Relaxed structures: Ba3Zr2PbO9

In Ba3Zr2PbO9, one Zr atom in 6 was replaced by Sc, Ta or Bi. All runs used one cell of 45 atoms, in which the atoms and the lattice relaxed.

Ba3Zr2PbO9 (P-3m1), relaxed in r2SCAN:
{"group": "P-3m1", "cell": {"a": 5.98, "c": 7.326}, "sites": [["Ba", "1a", 0, 0, 0], ["Ba", "2d", "1/3", "2/3", 0.3355], ["O", "3e", 0, 0.5, 0], ["O", "6i", 0.1695, 0.3391, 0.6709], ["Pb", "1b", 0, 0, 0.5], ["Zr", "2d", "1/3", "2/3", 0.8367]]}

Ba3Zr2PbO9 (P-3m1), relaxed in r2SCAN+rVV10:
{"group": "P-3m1", "cell": {"a": 5.961, "c": 7.304}, "sites": [["Ba", "1a", 0, 0, 0], ["Ba", "2d", "1/3", "2/3", 0.3355], ["O", "3e", 0, 0.5, 0], ["O", "6i", 0.1695, 0.3389, 0.6708], ["Pb", "1b", 0, 0, 0.5], ["Zr", "2d", "1/3", "2/3", 0.8367]]}

Sc substituting for Zr in Ba3Zr2PbO9 (P-3m1), 1 in 6, spin-polarized, relaxed in r2SCAN:
{"group": "R3", "cell": {"a": 10.355, "c": 21.98}, "sites": [["Ba", "3a", 0, 0, 0.1139], ["Ba", "3a", 0, 0, 0.4432], ["Ba", "3a", 0, 0, 0.7785], ["Ba", "9b", 0.0001, 0.3292, 0.2219], ["Ba", "9b", 0.004, 0.6668, 0.9993], ["O", "9b", 0.0001, 0.8355, 0.2233], ["O", "9b", 0.0001, 0.1668, 0.0001], ["O", "9b", 0.0001, 0.8363, 0.5571], ["O", "9b", 0.0002, 0.168, 0.3336], ["O", "9b", 0.0008, 0.4973, 0.4431], ["O", "9b", 0.1634, 0.1633, 0.8905], ["O", "9b", 0.1638, 0.3338, 0.1096], ["O", "9b", 0.1644, 0.3334, 0.4431], ["O", "9b", 0.1665, 0.0006, 0.6667], ["Pb", "9b", 0.0003, 0.6669, 0.8335], ["Sc", "3a", 0, 0, 0.2789], ["Zr", "3a", 0, 0, 0.6119], ["Zr", "3a", 0, 0, 0.9458], ["Zr", "9b", 0.0002, 0.3328, 0.3873]]}

Sc substituting for Zr in Ba3Zr2PbO9 (P-3m1), 1 in 6, spin-polarized, relaxed in PBEsol:
{"group": "R3", "cell": {"a": 10.302, "c": 21.873}, "sites": [["Ba", "3a", 0, 0, 0.1117], ["Ba", "3a", 0, 0, 0.4474], ["Ba", "3a", 0, 0, 0.7762], ["Ba", "9b", 0.0001, 0.3288, 0.5554], ["Ba", "9b", 0.0043, 0.6668, 0.3326], ["O", "9b", 0, 0.4974, 0.4429], ["O", "9b", 0.0001, 0.8363, 0.5569], ["O", "9b", 0.0001, 0.1669, 0.3333], ["O", "9b", 0.0002, 0.8371, 0.224], ["O", "9b", 0.0003, 0.1678, 0.6668], ["O", "9b", 0.0008, 0.4968, 0.7763], ["O", "9b", 0.1635, 0.3339, 0.4428], ["O", "9b", 0.1636, 0.1636, 0.8907], ["O", "9b", 0.1665, 0.0008, 0.0001], ["Pb", "9b", 0.0005, 0.667, 0.1669], ["Sc", "3a", 0, 0, 0.6124], ["Zr", "3a", 0, 0, 0.2793], ["Zr", "3a", 0, 0, 0.9453], ["Zr", "9b", 0.0002, 0.3326, 0.7205]]}

Sc substituting for Zr in Ba3Zr2PbO9 (P-3m1), 1 in 6, spin-polarized, relaxed in r2SCAN+rVV10:
{"group": "R3", "cell": {"a": 10.322, "c": 21.91}, "sites": [["Ba", "3a", 0, 0, 0.1118], ["Ba", "3a", 0, 0, 0.4472], ["Ba", "3a", 0, 0, 0.7766], ["Ba", "9b", 0.0001, 0.3294, 0.5553], ["Ba", "9b", 0.0038, 0.6668, 0.3327], ["O", "9b", 0.0001, 0.8356, 0.5566], ["O", "9b", 0.0001, 0.1668, 0.3334], ["O", "9b", 0.0002, 0.8363, 0.8904], ["O", "9b", 0.0002, 0.1678, 0.6669], ["O", "9b", 0.0009, 0.4974, 0.7764], ["O", "9b", 0.1635, 0.1633, 0.2238], ["O", "9b", 0.1639, 0.3338, 0.443], ["O", "9b", 0.1644, 0.3333, 0.7765], ["O", "9b", 0.1665, 0.0006, 0.0001], ["Pb", "9b", 0.0004, 0.6669, 0.1669], ["Sc", "3a", 0, 0, 0.6122], ["Zr", "3a", 0, 0, 0.2792], ["Zr", "3a", 0, 0, 0.9452], ["Zr", "9b", 0.0002, 0.3328, 0.7207]]}

Ta substituting for Zr in Ba3Zr2PbO9 (P-3m1), 1 in 6, spin-polarized, relaxed in r2SCAN:
{"group": "R3", "cell": {"a": 10.376, "c": 22.038}, "sites": [["Ba", "3a", 0, 0, 0.1114], ["Ba", "3a", 0, 0, 0.4456], ["Ba", "3a", 0, 0, 0.7787], ["Ba", "9b", 0, 0.6662, 0.3333], ["Ba", "9b", 0.0001, 0.3343, 0.2213], ["O", "9b", 0.0006, 0.8447, 0.2278], ["O", "9b", 0.0011, 0.4967, 0.7753], ["O", "9b", 0.0012, 0.838, 0.8906], ["O", "9b", 0.0024, 0.4974, 0.108], ["O", "9b", 0.0027, 0.1691, 0.9992], ["O", "9b", 0.1597, 0.001, 0.3322], ["O", "9b", 0.1615, 0.3356, 0.7756], ["O", "9b", 0.1644, 0.1618, 0.5582], ["O", "9b", 0.1661, 0.4983, 0.3332], ["Pb", "9b", 0.0001, 0.6671, 0.1666], ["Ta", "3a", 0, 0, 0.2797], ["Zr", "3a", 0, 0, 0.6125], ["Zr", "3a", 0, 0, 0.9455], ["Zr", "9b", 0.0002, 0.3335, 0.0543]]}

Ta substituting for Zr in Ba3Zr2PbO9 (P-3m1), 1 in 6, spin-polarized, relaxed in PBEsol:
{"group": "R3", "cell": {"a": 10.325, "c": 21.937}, "sites": [["Ba", "3a", 0, 0, 0.112], ["Ba", "3a", 0, 0, 0.4444], ["Ba", "3a", 0, 0, 0.7789], ["Ba", "9b", 0, 0.6659, 0.6667], ["Ba", "9b", 0.0001, 0.3348, 0.5546], ["O", "9b", 0.0006, 0.8443, 0.5613], ["O", "9b", 0.0012, 0.8383, 0.2241], ["O", "9b", 0.0013, 0.4966, 0.1084], ["O", "9b", 0.0025, 0.4974, 0.4412], ["O", "9b", 0.0027, 0.1692, 0.3324], ["O", "9b", 0.16, 0.0011, 0.6658], ["O", "9b", 0.1612, 0.3358, 0.1088], ["O", "9b", 0.1643, 0.1614, 0.8917], ["O", "9b", 0.1661, 0.4984, 0.6666], ["Pb", "9b", 0.0001, 0.6674, 0.4999], ["Ta", "3a", 0, 0, 0.6132], ["Zr", "3a", 0, 0, 0.2789], ["Zr", "3a", 0, 0, 0.9459], ["Zr", "9b", 0, 0.3329, 0.7208]]}

Ta substituting for Zr in Ba3Zr2PbO9 (P-3m1), 1 in 6, spin-polarized, relaxed in r2SCAN+rVV10:
{"group": "R3", "cell": {"a": 10.343, "c": 21.967}, "sites": [["Ba", "3a", 0, 0, 0.1114], ["Ba", "3a", 0, 0, 0.4457], ["Ba", "3a", 0, 0, 0.7787], ["Ba", "9b", 0, 0.666, 0.3333], ["Ba", "9b", 0.0001, 0.3345, 0.2212], ["O", "9b", 0.0008, 0.8446, 0.2277], ["O", "9b", 0.0009, 0.4967, 0.7753], ["O", "9b", 0.0013, 0.8379, 0.8906], ["O", "9b", 0.0022, 0.4976, 0.1081], ["O", "9b", 0.0027, 0.1692, 0.9992], ["O", "9b", 0.1598, 0.001, 0.3322], ["O", "9b", 0.1616, 0.3357, 0.7757], ["O", "9b", 0.1644, 0.162, 0.5581], ["O", "9b", 0.1662, 0.4983, 0.3332], ["Pb", "9b", 0, 0.6673, 0.1666], ["Ta", "3a", 0, 0, 0.2797], ["Zr", "3a", 0, 0, 0.6125], ["Zr", "3a", 0, 0, 0.9455], ["Zr", "9b", 0.0004, 0.3337, 0.0543]]}

Bi substituting for Zr in Ba3Zr2PbO9 (P-3m1), 1 in 6, relaxed in r2SCAN:
{"group": "R3", "cell": {"a": 10.409, "c": 22.082}, "sites": [["Ba", "3a", 0, 0, 0.1117], ["Ba", "3a", 0, 0, 0.4461], ["Ba", "3a", 0, 0, 0.7787], ["Ba", "9b", 0.0009, 0.3334, 0.5549], ["Ba", "9b", 0.0015, 0.6681, 0.6664], ["Bi", "3a", 0, 0, 0.2793], ["O", "9b", 0.0008, 0.4988, 0.4425], ["O", "9b", 0.0013, 0.1726, 0.3349], ["O", "9b", 0.0019, 0.1673, 0.6667], ["O", "9b", 0.0024, 0.8388, 0.5568], ["O", "9b", 0.1633, 0.3359, 0.4433], ["O", "9b", 0.1641, 0.3345, 0.1094], ["O", "9b", 0.1642, 0.1618, 0.8907], ["O", "9b", 0.1646, 0.668, 0.8885], ["O", "9b", 0.1667, 0.0016, 0.0005], ["Pb", "9b", 0.0007, 0.6634, 0.1659], ["Zr", "3a", 0, 0, 0.6126], ["Zr", "3a", 0, 0, 0.9455], ["Zr", "9b", 0.0036, 0.334, 0.7217]]}

Bi substituting for Zr in Ba3Zr2PbO9 (P-3m1), 1 in 6, relaxed in PBEsol:
{"group": "R3", "cell": {"a": 10.361, "c": 21.981}, "sites": [["Ba", "3a", 0, 0, 0.1119], ["Ba", "3a", 0, 0, 0.4449], ["Ba", "3a", 0, 0, 0.7798], ["Ba", "9b", 0.0012, 0.3336, 0.8884], ["Ba", "9b", 0.0022, 0.6686, 0.9996], ["Bi", "3a", 0, 0, 0.6128], ["O", "9b", 0.0005, 0.4986, 0.7756], ["O", "9b", 0.002, 0.1735, 0.6682], ["O", "9b", 0.0025, 0.8394, 0.8902], ["O", "9b", 0.0027, 0.1677, 0], ["O", "9b", 0.163, 0.3369, 0.7765], ["O", "9b", 0.1641, 0.3351, 0.4425], ["O", "9b", 0.1642, 0.1614, 0.2243], ["O", "9b", 0.1653, 0.6689, 0.2219], ["O", "9b", 0.1666, 0.0017, 0.3339], ["Pb", "9b", 0.0008, 0.6632, 0.4992], ["Zr", "3a", 0, 0, 0.2789], ["Zr", "3a", 0, 0, 0.9461], ["Zr", "9b", 0.0037, 0.334, 0.055]]}

Bi substituting for Zr in Ba3Zr2PbO9 (P-3m1), 1 in 6, relaxed in r2SCAN+rVV10:
{"group": "R3", "cell": {"a": 10.375, "c": 22.012}, "sites": [["Ba", "3a", 0, 0, 0.112], ["Ba", "3a", 0, 0, 0.4451], ["Ba", "3a", 0, 0, 0.7794], ["Ba", "9b", 0.0008, 0.3334, 0.8882], ["Ba", "9b", 0.0014, 0.6679, 0.9997], ["Bi", "3a", 0, 0, 0.6126], ["O", "9b", 0.0007, 0.4988, 0.776], ["O", "9b", 0.0013, 0.1725, 0.6682], ["O", "9b", 0.0019, 0.1673, 0], ["O", "9b", 0.0023, 0.8387, 0.8901], ["O", "9b", 0.1633, 0.3359, 0.7766], ["O", "9b", 0.1642, 0.3346, 0.4428], ["O", "9b", 0.1643, 0.1619, 0.2239], ["O", "9b", 0.1646, 0.668, 0.2218], ["O", "9b", 0.1666, 0.0014, 0.3338], ["Pb", "9b", 0.0007, 0.6634, 0.4992], ["Zr", "3a", 0, 0, 0.2788], ["Zr", "3a", 0, 0, 0.9459], ["Zr", "9b", 0.0036, 0.334, 0.0551]]}
